Relaxed structures: La2ZnGe

In La2ZnGe, every Zn atom was replaced by Cu, Ga or Au. Each began in the structure of La2ZnGe, and the atoms and the lattice relaxed within its symmetry.

La2ZnGe (Fm-3m), relaxed in mBEEF (VASP):
{"group": "Fm-3m", "cell": {"a": 7.453}, "sites": [["Ge", "4b", 0, 0, 0.5], ["La", "8c", 0.25, 0.25, 0.25], ["Zn", "4a", 0, 0, 0]]}

La2ZnGe (Fm-3m), relaxed in HISS+SOC (our DFT code):
{"group": "Fm-3m", "cell": {"a": 7.5}, "sites": [["Ge", "4b", 0, 0, 0.5], ["La", "8c", 0.25, 0.25, 0.25], ["Zn", "4a", 0, 0, 0]]}

La2ZnGe (Fm-3m), relaxed in AM05 (SIESTA):
{"group": "Fm-3m", "cell": {"a": 7.39}, "sites": [["Ge", "4b", 0, 0, 0.5], ["La", "8c", 0.25, 0.25, 0.25], ["Zn", "4a", 0, 0, 0]]}

La2CuGe (Fm-3m), relaxed in PBEsol (our DFT code):
{"group": "Fm-3m", "cell": {"a": 7.296}, "sites": [["Cu", "4a", 0, 0, 0], ["Ge", "4b", 0, 0, 0.5], ["La", "8c", 0.25, 0.25, 0.25]]}

La2CuGe (Fm-3m), relaxed in LDA (GPAW):
{"group": "Fm-3m", "cell": {"a": 7.228}, "sites": [["Cu", "4a", 0, 0, 0], ["Ge", "4b", 0, 0, 0.5], ["La", "8c", 0.25, 0.25, 0.25]]}

La2CuGe (Fm-3m), relaxed in mBEEF (VASP):
{"group": "Fm-3m", "cell": {"a": 7.366}, "sites": [["Cu", "4a", 0, 0, 0], ["Ge", "4b", 0, 0, 0.5], ["La", "8c", 0.25, 0.25, 0.25]]}

La2CuGe (Fm-3m), relaxed in MS2 (GPAW):
{"group": "Fm-3m", "cell": {"a": 7.339}, "sites": [["Cu", "4a", 0, 0, 0], ["Ge", "4b", 0, 0, 0.5], ["La", "8c", 0.25, 0.25, 0.25]]}

La2CuGe (Fm-3m), relaxed in HSE06 (our DFT code):
{"group": "Fm-3m", "cell": {"a": 7.432}, "sites": [["Cu", "4a", 0, 0, 0], ["Ge", "4b", 0, 0, 0.5], ["La", "8c", 0.25, 0.25, 0.25]]}

La2CuGe (Fm-3m), relaxed in HISS+SOC (our DFT code):
{"group": "Fm-3m", "cell": {"a": 7.44}, "sites": [["Cu", "4a", 0, 0, 0], ["Ge", "4b", 0, 0, 0.5], ["La", "8c", 0.25, 0.25, 0.25]]}

La2CuGe (Fm-3m), relaxed in AM05 (SIESTA):
{"group": "Fm-3m", "cell": {"a": 7.312}, "sites": [["Cu", "4a", 0, 0, 0], ["Ge", "4b", 0, 0, 0.5], ["La", "8c", 0.25, 0.25, 0.25]]}

La2GaGe (Fm-3m), unstable to distortion according to a learned potential, relaxed in PBEsol (our DFT code):
{"group": "Fm-3m", "cell": {"a": 7.407}, "sites": [["Ga", "4a", 0, 0, 0], ["Ge", "4b", 0, 0, 0.5], ["La", "8c", 0.25, 0.25, 0.25]]}

La2GaGe (Fm-3m), unstable to distortion according to a learned potential, relaxed in LDA (GPAW):
{"group": "Fm-3m", "cell": {"a": 7.338}, "sites": [["Ga", "4a", 0, 0, 0], ["Ge", "4b", 0, 0, 0.5], ["La", "8c", 0.25, 0.25, 0.25]]}

La2GaGe (Fm-3m), unstable to distortion according to a learned potential, relaxed in mBEEF (VASP):
{"group": "Fm-3m", "cell": {"a": 7.468}, "sites": [["Ga", "4a", 0, 0, 0], ["Ge", "4b", 0, 0, 0.5], ["La", "8c", 0.25, 0.25, 0.25]]}

La2GaGe (Fm-3m), unstable to distortion according to a learned potential, relaxed in MS2 (GPAW):
{"group": "Fm-3m", "cell": {"a": 7.441}, "sites": [["Ga", "4a", 0, 0, 0], ["Ge", "4b", 0, 0, 0.5], ["La", "8c", 0.25, 0.25, 0.25]]}

La2GaGe (Fm-3m), unstable to distortion according to a learned potential, relaxed in HSE06 (our DFT code):
{"group": "Fm-3m", "cell": {"a": 7.53}, "sites": [["Ga", "4a", 0, 0, 0], ["Ge", "4b", 0, 0, 0.5], ["La", "8c", 0.25, 0.25, 0.25]]}

La2GaGe (Fm-3m), unstable to distortion according to a learned potential, relaxed in HISS+SOC (our DFT code):
{"group": "Fm-3m", "cell": {"a": 7.534}, "sites": [["Ga", "4a", 0, 0, 0], ["Ge", "4b", 0, 0, 0.5], ["La", "8c", 0.25, 0.25, 0.25]]}

La2GaGe (Fm-3m), unstable to distortion according to a learned potential, relaxed in AM05 (SIESTA):
{"group": "Fm-3m", "cell": {"a": 7.462}, "sites": [["Ga", "4a", 0, 0, 0], ["Ge", "4b", 0, 0, 0.5], ["La", "8c", 0.25, 0.25, 0.25]]}

La2AuGe (Fm-3m), relaxed in LDA (GPAW):
{"group": "Fm-3m", "cell": {"a": 7.371}, "sites": [["Au", "4a", 0, 0, 0], ["Ge", "4b", 0, 0, 0.5], ["La", "8c", 0.25, 0.25, 0.25]]}

La2AuGe (Fm-3m), relaxed in mBEEF (VASP):
{"group": "Fm-3m", "cell": {"a": 7.503}, "sites": [["Au", "4a", 0, 0, 0], ["Ge", "4b", 0, 0, 0.5], ["La", "8c", 0.25, 0.25, 0.25]]}

La2AuGe (Fm-3m), relaxed in MS2 (GPAW):
{"group": "Fm-3m", "cell": {"a": 7.474}, "sites": [["Au", "4a", 0, 0, 0], ["Ge", "4b", 0, 0, 0.5], ["La", "8c", 0.25, 0.25, 0.25]]}

La2AuGe (Fm-3m), relaxed in HSE06 (our DFT code):
{"group": "Fm-3m", "cell": {"a": 7.562}, "sites": [["Au", "4a", 0, 0, 0], ["Ge", "4b", 0, 0, 0.5], ["La", "8c", 0.25, 0.25, 0.25]]}

La2AuGe (Fm-3m), relaxed in HISS+SOC (our DFT code):
{"group": "Fm-3m", "cell": {"a": 7.566}, "sites": [["Au", "4a", 0, 0, 0], ["Ge", "4b", 0, 0, 0.5], ["La", "8c", 0.25, 0.25, 0.25]]}

La2AuGe (Fm-3m), relaxed in AM05 (SIESTA):
{"group": "Fm-3m", "cell": {"a": 7.44}, "sites": [["Au", "4a", 0, 0, 0], ["Ge", "4b", 0, 0, 0.5], ["La", "8c", 0.25, 0.25, 0.25]]}

La2AuGe (Fm-3m), held on the lattice of La2ZnGe, relaxed in r2SCAN (our DFT code):
{"group": "Fm-3m", "cell": {"a": 7.49}, "sites": [["Au", "4a", 0, 0, 0], ["Ge", "4b", 0, 0, 0.5], ["La", "8c", 0.25, 0.25, 0.25]]}

La2AuGe (Fm-3m), held on the lattice of La2ZnGe, relaxed in PBEsol (our DFT code):
{"group": "Fm-3m", "cell": {"a": 7.371}, "sites": [["Au", "4a", 0, 0, 0], ["Ge", "4b", 0, 0, 0.5], ["La", "8c", 0.25, 0.25, 0.25]]}

La2AuGe (Fm-3m), held on the lattice of La2ZnGe, relaxed in LDA (GPAW):
{"group": "Fm-3m", "cell": {"a": 7.3}, "sites": [["Au", "4a", 0, 0, 0], ["Ge", "4b", 0, 0, 0.5], ["La", "8c", 0.25, 0.25, 0.25]]}

La2AuGe (Fm-3m), held on the lattice of La2ZnGe, relaxed in mBEEF (VASP):
{"group": "Fm-3m", "cell": {"a": 7.454}, "sites": [["Au", "4a", 0, 0, 0], ["Ge", "4b", 0, 0, 0.5], ["La", "8c", 0.25, 0.25, 0.25]]}

La2AuGe (Fm-3m), held on the lattice of La2ZnGe, relaxed in MS2 (GPAW):
{"group": "Fm-3m", "cell": {"a": 7.407}, "sites": [["Au", "4a", 0, 0, 0], ["Ge", "4b", 0, 0, 0.5], ["La", "8c", 0.25, 0.25, 0.25]]}

La2AuGe (Fm-3m), held on the lattice of La2ZnGe, relaxed in HSE06 (our DFT code):
{"group": "Fm-3m", "cell": {"a": 7.496}, "sites": [["Au", "4a", 0, 0, 0], ["Ge", "4b", 0, 0, 0.5], ["La", "8c", 0.25, 0.25, 0.25]]}

La2AuGe (Fm-3m), held on the lattice of La2ZnGe, relaxed in HISS+SOC (our DFT code):
{"group": "Fm-3m", "cell": {"a": 7.5}, "sites": [["Au", "4a", 0, 0, 0], ["Ge", "4b", 0, 0, 0.5], ["La", "8c", 0.25, 0.25, 0.25]]}

La2AuGe (Fm-3m), held on the lattice of La2ZnGe, relaxed in AM05 (SIESTA):
{"group": "Fm-3m", "cell": {"a": 7.39}, "sites": [["Au", "4a", 0, 0, 0], ["Ge", "4b", 0, 0, 0.5], ["La", "8c", 0.25, 0.25, 0.25]]}
